Relaxed structures: BaMgPt2Zn

One point defect at a time was put into BaMgPt2Zn: Mg vacancy; Zn vacancy. The perfect cell has 25 atoms. Its lattice was held, and the atoms relaxed.

A neutral Mg vacancy in BaMgPt2Zn (I-4m2), 25-atom cell, relaxed in r2SCAN:
{"group": "I-4", "cell": {"a": 9.651, "c": 11.614}, "sites": [["Ba", "2a", 0, 0, 0], ["Ba", "8g", 0.0977, 0.6923, 0.4876], ["Mg", "8g", 0.0932, 0.2049, 0.7499], ["Pt", "4e", 0, 0, 0.3838], ["Pt", "8g", 0.102, 0.6975, 0.8865], ["Pt", "8g", 0.1065, 0.71, 0.1209], ["Zn", "2d", 0, 0.5, 0.75], ["Zn", "8g", 0.1002, 0.1988, 0.2507]]}

A neutral Mg vacancy in BaMgPt2Zn (I-4m2), 25-atom cell, relaxed in PBEsol:
{"group": "I-4", "cell": {"a": 9.554, "c": 11.55}, "sites": [["Ba", "2b", 0, 0, 0.5], ["Ba", "8g", 0.0981, 0.6934, 0.9883], ["Mg", "8g", 0.0937, 0.2047, 0.2502], ["Pt", "4e", 0, 0, 0.1152], ["Pt", "8g", 0.1018, 0.6974, 0.3884], ["Pt", "8g", 0.1048, 0.7074, 0.6205], ["Zn", "2c", 0, 0.5, 0.25], ["Zn", "8g", 0.1004, 0.1994, 0.7502]]}

A neutral Zn vacancy in BaMgPt2Zn (I-4m2), 25-atom cell, relaxed in r2SCAN:
{"group": "I-4", "cell": {"a": 9.651, "c": 11.614}, "sites": [["Ba", "2b", 0, 0, 0.5], ["Ba", "8g", 0.0964, 0.6933, 0.0022], ["Mg", "2d", 0, 0.5, 0.75], ["Mg", "8g", 0.0954, 0.2079, 0.2484], ["Pt", "4e", 0, 0, 0.1166], ["Pt", "8g", 0.1024, 0.702, 0.6226], ["Pt", "8g", 0.111, 0.7187, 0.3917], ["Zn", "8g", 0.0967, 0.1988, 0.7522]]}

A neutral Zn vacancy in BaMgPt2Zn (I-4m2), 25-atom cell, relaxed in PBEsol:
{"group": "I-4", "cell": {"a": 9.554, "c": 11.55}, "sites": [["Ba", "2b", 0, 0, 0.5], ["Ba", "8g", 0.0964, 0.6935, 0.0012], ["Mg", "2d", 0, 0.5, 0.75], ["Mg", "8g", 0.0942, 0.2099, 0.2484], ["Pt", "4e", 0, 0, 0.1154], ["Pt", "8g", 0.1028, 0.7026, 0.622], ["Pt", "8g", 0.1111, 0.7186, 0.3936], ["Zn", "8g", 0.0967, 0.1984, 0.7521]]}
